Relaxed structures: MgZnSi2P4

In MgZnSi2P4, a fraction x of the Si atoms was replaced by Ge. Every composition used one cell of 8 atoms with 2 of these sites, and the atoms and the lattice relaxed.

MgZnSi2P4 (I-4), relaxed in PBEsol (VASP):
{"group": "I-4", "cell": {"a": 5.51, "c": 10.408}, "sites": [["Mg", "2a", 0, 0, 0], ["P", "8g", 0.2214, 0.2405, 0.3707], ["Si", "2b", 0, 0, 0.5], ["Si", "2c", 0, 0.5, 0.25], ["Zn", "2d", 0, 0.5, 0.75]]}

MgZnSi2P4 (I-4), relaxed in SCAN+rVV10 (VASP):
{"group": "I-4", "cell": {"a": 5.5, "c": 10.394}, "sites": [["Mg", "2a", 0, 0, 0], ["P", "8g", 0.2206, 0.2413, 0.3711], ["Si", "2b", 0, 0, 0.5], ["Si", "2c", 0, 0.5, 0.25], ["Zn", "2d", 0, 0.5, 0.75]]}

MgZnSi2P4 (I-4), relaxed in HSE06 (VASP):
{"group": "I-4", "cell": {"a": 5.532, "c": 10.403}, "sites": [["Mg", "2a", 0, 0, 0], ["P", "8g", 0.2182, 0.2426, 0.3717], ["Si", "2b", 0, 0, 0.5], ["Si", "2c", 0, 0.5, 0.25], ["Zn", "2d", 0, 0.5, 0.75]]}

MgZnSiGeP4 (I-4), relaxed in PBEsol (VASP):
{"group": "I-4", "cell": {"a": 5.528, "c": 10.617}, "sites": [["Ge", "2b", 0, 0, 0.5], ["Mg", "2a", 0, 0, 0], ["P", "8g", 0.2275, 0.2465, 0.3677], ["Si", "2c", 0, 0.5, 0.25], ["Zn", "2d", 0, 0.5, 0.75]]}

MgZnSiGeP4 (I-4), relaxed in SCAN+rVV10 (VASP):
{"group": "I-4", "cell": {"a": 5.518, "c": 10.606}, "sites": [["Ge", "2b", 0, 0, 0.5], ["Mg", "2a", 0, 0, 0], ["P", "8g", 0.2271, 0.2474, 0.368], ["Si", "2c", 0, 0.5, 0.25], ["Zn", "2d", 0, 0.5, 0.75]]}

MgZnSiGeP4 (I-4), relaxed in HSE06 (VASP):
{"group": "I-4", "cell": {"a": 5.555, "c": 10.615}, "sites": [["Ge", "2b", 0, 0, 0.5], ["Mg", "2a", 0, 0, 0], ["P", "8g", 0.2244, 0.2487, 0.3688], ["Si", "2c", 0, 0.5, 0.25], ["Zn", "2d", 0, 0.5, 0.75]]}

MgZnGe2P4 (I-4), relaxed in PBEsol (VASP):
{"group": "I-4", "cell": {"a": 5.569, "c": 10.741}, "sites": [["Ge", "2b", 0, 0, 0.5], ["Ge", "2c", 0, 0.5, 0.25], ["Mg", "2a", 0, 0, 0], ["P", "8g", 0.2342, 0.2398, 0.3707], ["Zn", "2d", 0, 0.5, 0.75]]}

MgZnGe2P4 (I-4), relaxed in SCAN+rVV10 (VASP):
{"group": "I-4", "cell": {"a": 5.561, "c": 10.723}, "sites": [["Ge", "2b", 0, 0, 0.5], ["Ge", "2c", 0, 0.5, 0.25], ["Mg", "2a", 0, 0, 0], ["P", "8g", 0.234, 0.2404, 0.371], ["Zn", "2d", 0, 0.5, 0.75]]}

MgZnGe2P4 (I-4), relaxed in HSE06 (VASP):
{"group": "I-4", "cell": {"a": 5.595, "c": 10.747}, "sites": [["Ge", "2b", 0, 0, 0.5], ["Ge", "2c", 0, 0.5, 0.25], ["Mg", "2a", 0, 0, 0], ["P", "8g", 0.231, 0.242, 0.3716], ["Zn", "2d", 0, 0.5, 0.75]]}
